Crystal record: Ru2RhPt (P3m1)

The starting structure is that of Ru (P6_3/mmc), with 1/4 of the Ru replaced by Pt and 1/4 of the Ru replaced by Rh in one ordered arrangement.

We optimised the atoms and lattice with plane-wave PBEsol in VASP, keeping the symmetry. For comparison we relaxed it with the machine-learned potential SevenNet-0.

Computing times, on virtual CPUs of a shared server
Method | k-points | One run
PBEsol (VASP) | 16×16×2 | 3.7 min on 1 CPU
revTPSS (VASP) | 16×16×2 | 33 min on 2 CPUs
SevenNet-0 | n/a | under 1 s on 1 CPU
One run is the wall time to compute the 8-atom cell from scratch, at fixed geometry with those k-points, plus any analysis of its bands, orbitals and charges, which differs between methods.

The density of states is a broadened average over interpolated bands, and can be 20% or more from the value at the Fermi level itself. A review of the runs doubts the density of states from PBEsol (VASP) and revTPSS (VASP), as the k-mesh, or the interpolation on it, may be too coarse.

The crystal is trigonal (P3m1). Its primitive cell in POSCAR format:
Ru2RhPt
1.0
2.3415 1.3519 0
-2.3415 1.3519 0
0 0 17.4589
Ru Rh Pt
4 2 2
Direct
0.6667 0.3333 0.1967
0.3333 0.6667 0.3153
0.6667 0.3333 0.435
0.6667 0.3333 0.6804
0.3333 0.6667 0.5595
0.6667 0.3333 0.9377
0.3333 0.6667 0.068
0.3333 0.6667 0.8075

At 0 K, SevenNet-0 finds it unstable, with imaginary vibration in a supercell of 32 atoms (down to 99i cm⁻¹). In PBEsol it is unstable against its elements.

Property | Method and value
Formation energy (eV/atom) | PBEsol gives 0.031, SevenNet-0 gives 0.061
Volume per atom (Å³) | PBEsol gives 13.82, SevenNet-0 gives 14.53
Bulk modulus (GPa) | SevenNet-0 gives 262
Density of states at E_F (states/eV per atom) | PBEsol gives 1.22

It has no band gap in PBEsol, and the states at the Fermi level are mainly Ru d, Rh d and Pt d.